Relaxed structures: RuNi

One point defect at a time was put into RuNi: Ni vacancy; B interstitial. The perfect cell has 32 atoms. Its lattice was held, and the atoms relaxed.

A neutral Ni vacancy in RuNi (R-3m), 32-atom cell, relaxed in PBEsol:
{"group": "R-3m", "cell": {"a": 10.35, "c": 12.452}, "sites": [["Ni", "9e", 0, 0.5, 0], ["Ni", "18f", 0, 0.2486, 0], ["Ni", "18h", 0.0842, 0.1683, 0.6661], ["Ru", "3b", 0, 0, 0.5], ["Ru", "9d", 0, 0.5, 0.5], ["Ru", "18g", 0, 0.2499, 0.5], ["Ru", "18h", 0.0821, 0.1642, 0.1667]]}

A neutral B interstitial in RuNi (R-3m), 32-atom cell, relaxed in PBEsol:
{"group": "R3m", "cell": {"a": 10.35, "c": 12.452}, "sites": [["B", "3a", 0, 0, 0.2175], ["Ni", "3a", 0, 0, 0.5004], ["Ni", "9b", 0.0028, 0.5014, 0.4992], ["Ni", "9b", 0.0987, 0.1974, 0.1647], ["Ni", "9b", 0.1628, 0.0814, 0.8369], ["Ni", "18c", 0.0064, 0.2499, 0.5006], ["Ru", "3a", 0, 0, 0.0154], ["Ru", "9b", 0.0828, 0.1656, 0.6685], ["Ru", "9b", 0.1689, 0.3378, 0.3365], ["Ru", "9b", 0.1721, 0.086, 0.3352], ["Ru", "18c", 0.0826, 0.4156, 0.6651]]}
